LiAg2 (P-62m)

The starting structure is that of Ag2Ga (P-62m), with Ga replaced by Li.

How was it computed?
GPAW relaxed the cell in PBE, with GPAW's PBE PAW data sets, plane waves to 500 eV, Gaussian smearing of 0.1 eV. A copy was also relaxed with the machine-learned potential MACE-MPA-0.

Computing times, on virtual CPUs of a shared server
Method | k-points | One run
PBE (GPAW) | 5×5×12 | 87 s on 2 CPUs
r2SCAN (VASP) | 5×5×12 | not given
MACE-MPA-0 | n/a | under 1 s on 1 CPU
One run is the wall time to compute the 9-atom cell from scratch, at fixed geometry with those k-points, plus any analysis of its bands, orbitals and charges, which differs between methods.

The density of states is a broadened average over interpolated bands, and can be 20% or more from the value at the Fermi level itself. The k-mesh alone can make changes of about 3% in the density of states, so its trend here is hardly resolved. A review of the runs doubts the density of states, as the k-mesh, or the interpolation on it, may be too coarse.

Where are the atoms?
The crystal is hexagonal (P-62m). Its primitive cell in fractional coordinates:
a, b, c = 7.765, 7.765, 2.874 Å; α, β, γ = 90°, 90°, 120°
Li 0.6667 0.3333 0
Li 0.3333 0.6667 0
Li 0 0 0.5
Ag 0.3095 0 0
Ag 0.6905 0.6905 0
Ag 0 0.3095 0
Ag 0 0.6448 0.5
Ag 0.3552 0.3552 0.5
Ag 0.6448 0 0.5

What does the calculation predict?
Method | Formation energy (eV/atom) | Volume per atom (Å³) | Bulk modulus (GPa) | Density of states at E_F (states/eV per atom)
PBE | −0.179 | 16.68 | n/a | 0.25
MACE-MPA-0 | −0.176 | 16.89 | 51 | n/a

It has no band gap in PBE, and the states at the Fermi level are mainly Ag p and Ag d.

What is known of its stability?
At 0 K, MACE-MPA-0 finds no imaginary vibration in a supercell of 36 atoms.